Relaxed structures: Sn2SSe

In Sn2SSe, every Sn atom was replaced by Ge or Pb. Each began in the structure of Sn2SSe, and the atoms and the lattice relaxed within its symmetry.

Pb2SSe (Pmn21), relaxed in rev-vdW-DF2 (VASP):
{"group": "Pmn2_1", "cell": {"a": 4.288, "b": 12.154, "c": 4.29}, "sites": [["Pb", "2a", 0, 0.1303, 0.2505], ["Pb", "2a", 0, 0.6206, 0.2539], ["S", "2a", 0, 0.3769, 0.247], ["Se", "2a", 0, 0.8743, 0.2486]]}
